Relaxed structures: Ca2Ag6Zn

In Ca2Ag6Zn, one Ag atom in 18 was replaced by Ni or Cu. All runs used one cell of 27 atoms, in which the atoms and the lattice relaxed.

Ca2Ag6Zn (P-3m1), relaxed in r2SCAN:
{"group": "P-3m1", "cell": {"a": 5.884, "c": 6.163}, "sites": [["Ag", "6i", 0.1731, 0.3462, 0.3216], ["Ca", "2d", "1/3", "2/3", 0.8566], ["Zn", "1a", 0, 0, 0]]}

Ca2Ag6Zn (P-3m1), relaxed in PBEsol:
{"group": "P-3m1", "cell": {"a": 5.82, "c": 6.105}, "sites": [["Ag", "6i", 0.173, 0.346, 0.6782], ["Ca", "2d", "1/3", "2/3", 0.1451], ["Zn", "1a", 0, 0, 0]]}

Ni substituting for Ag in Ca2Ag6Zn (P-3m1), 1 in 18, relaxed in r2SCAN:
27
Lattice="5.6651 0.1405 6.0484 -2.9576 5.1 6.3021 -3.0897 -5.046 6.1836" pbc="T T T"
Ag -0.228 1.949 4.121
Ag -1.654 -0.83 4.165
Ag 1.36 -0.799 4.206
Zn -0.106 0.107 6.133
Ca 2.728 -1.635 6.996
Ca -0.088 3.482 7.033
Ca -3.057 -1.645 7.061
Ag 4.233 0.936 7.932
Ag -1.553 0.918 8.129
Ag -1.591 -4.118 8.22
Ag -0.179 -1.676 8.174
Ag 1.427 0.996 8.156
Ag -2.999 3.296 8.318
Ag 2.599 -3.169 10.245
Ag -1.912 -0.733 10.333
Ag 1.201 -0.703 10.378
Ag -0.203 1.874 10.376
Ag 1.219 4.338 10.366
Ni -4.626 -0.754 10.59
Ca -0.338 -3.24 11.389
Ca 2.706 1.915 11.428
Ca -3.159 1.733 11.537
Zn -5.925 -0.021 12.444
Zn -0.262 0.093 12.386
Ag -1.747 0.97 14.334
Ag -0.168 -1.632 14.486
Ag 1.305 0.93 14.491

Ni substituting for Ag in Ca2Ag6Zn (P-3m1), 1 in 18, relaxed in PBEsol:
27
Lattice="5.3162 0.3476 5.9537 -2.9898 5.1263 6.5782 -3.2585 -4.8937 6.2468" pbc="T T T"
Ag -1.851 -0.702 4.187
Ag -0.385 2.028 4.187
Ag 1.048 -0.579 4.282
Zn -0.309 0.213 6.249
Ca 2.463 -1.43 6.942
Ca -3.166 -1.537 7.203
Ca -0.212 3.547 7.167
Ag 3.991 1.119 7.876
Ag -1.737 -3.989 8.301
Ag -0.34 -1.573 8.313
Ag -1.652 0.971 8.253
Ag 1.25 1.123 8.3
Ag -3.011 3.334 8.651
Ag 2.078 -2.816 10.143
Ag -2.266 -0.498 10.477
Ag 0.714 -0.388 10.523
Ag -0.587 2.171 10.467
Ag 0.84 4.583 10.484
Ni -4.921 -0.542 10.896
Ca -0.731 -2.95 11.495
Ca 2.265 2.189 11.541
Ca -3.43 1.931 11.815
Zn -0.617 0.373 12.527
Zn -6.156 0.173 12.772
Ag -1.991 1.166 14.483
Ag -0.565 -1.351 14.702
Ag 0.914 1.21 14.712

Cu substituting for Ag in Ca2Ag6Zn (P-3m1), 1 in 18, relaxed in r2SCAN:
27
Lattice="5.7486 0.1022 6.0592 -2.9577 5.1073 6.2318 -3.0528 -5.0674 6.149" pbc="T T T"
Ag -1.616 -0.845 4.148
Ag -0.161 1.903 4.118
Ag 1.411 -0.823 4.171
Zn -0.066 0.086 6.115
Ca -3.031 -1.664 7.032
Ca 2.799 -1.649 6.976
Ca -0.051 3.46 7.039
Ag 4.293 0.919 7.948
Ag -1.541 -4.143 8.149
Ag -0.129 -1.694 8.134
Ag -1.554 0.906 8.098
Ag 1.474 0.967 8.12
Ag -2.993 3.307 8.214
Ag 2.717 -3.204 10.24
Ag -1.808 -0.779 10.3
Ag 1.306 -0.75 10.333
Ag -0.136 1.845 10.321
Ag 1.279 4.302 10.323
Cu -4.541 -0.798 10.437
Ca -0.236 -3.288 11.352
Ca 2.782 1.838 11.391
Ca -3.087 1.746 11.466
Zn -5.906 -0.023 12.333
Zn -0.196 0.064 12.316
Ag -1.684 0.959 14.276
Ag -0.111 -1.675 14.379
Ag 1.369 0.921 14.372

Cu substituting for Ag in Ca2Ag6Zn (P-3m1), 1 in 18, relaxed in PBEsol:
27
Lattice="5.6537 0.1263 5.9987 -2.9273 5.0559 6.2082 -3.0435 -5.0041 6.1054" pbc="T T T"
Ag -1.619 -0.826 4.113
Ag 1.365 -0.791 4.143
Ag -0.173 1.889 4.083
Zn -0.088 0.098 6.072
Ca 2.739 -1.612 6.921
Ca -3.014 -1.641 6.991
Ca -0.061 3.432 7.007
Ag 4.219 0.93 7.873
Ag -1.548 0.901 8.04
Ag -1.547 -4.086 8.091
Ag -0.15 -1.664 8.081
Ag 1.435 0.97 8.069
Ag -2.965 3.277 8.181
Ag 2.637 -3.14 10.147
Ag -1.822 -0.75 10.226
Ag -0.171 1.853 10.243
Ag 1.242 -0.713 10.262
Ag 1.233 4.283 10.254
Cu -4.526 -0.77 10.381
Ca -0.278 -3.226 11.261
Ca 2.709 1.847 11.303
Ca -3.079 1.747 11.394
Zn -0.231 0.089 12.23
Zn -5.869 -0.009 12.273
Ag -1.691 0.964 14.175
Ag -0.157 -1.63 14.284
Ag 1.315 0.943 14.273
